Relaxed structures: Fe3Pt3Pd2Ni4

The amount of Mn in Fe3Pt3Pd2Ni4 was varied, by putting it in place of one Ni atom (site 4 of 4) in cells of 24 and 12 atoms. In each cell the atoms and the lattice relaxed.

Mn substituting for Ni (site 4 of 4) in Fe3Pt3Pd2Ni4 (Pmm2), 12.5% Mn, spin-polarized, relaxed in PBE (VASP):
24
Lattice="-3.8027 3.7755 0 3.8027 3.7755 0 0 -3.7755 -11.1758" pbc="T T T"
Pt 0 -1.888 -9.513
Mn -1.901 0 -9.52
Ni 1.901 0 -9.47
Pt 0 1.888 -9.513
Fe 0.036 0 -7.516
Pt -1.901 1.862 -7.548
Pt 1.901 1.914 -7.548
Fe -0.036 3.775 -7.516
Pd 0 1.888 -5.522
Pt -1.901 3.775 -5.518
Pt 1.901 3.775 -5.511
Pd 0 5.663 -5.522
Fe 0 0 -3.515
Pd -1.901 1.904 -3.502
Pd 1.901 1.872 -3.502
Fe 0 3.775 -3.515
Ni 1.901 3.775 -1.78
Ni 0 1.888 -1.745
Ni -1.901 3.775 -1.697
Ni 0 5.663 -1.745
Ni -1.901 1.869 -0.12
Ni 1.901 1.907 -0.12
Fe 0.075 3.775 -0.15
Fe 3.728 3.775 -0.15

Mn substituting for Ni (site 4 of 4) in Fe3Pt3Pd2Ni4 (Pmm2), 25% Mn, spin-polarized, relaxed in PBE (VASP):
12
Lattice="0 -3.7634 0 -3.8015 0 0 0 0 -11.3127" pbc="T T T"
Pt 0 -1.882 -9.626
Mn -1.901 0 -9.606
Pt -1.901 -1.882 -7.619
Fe 0 0 -7.551
Pd 0 -1.882 -5.578
Pt -1.901 0 -5.57
Pd -1.901 -1.882 -3.551
Fe 0 0 -3.559
Ni 0 -1.882 -1.788
Ni -1.901 0 -1.773
Fe 0 0 -0.197
Ni -1.901 -1.882 -0.146
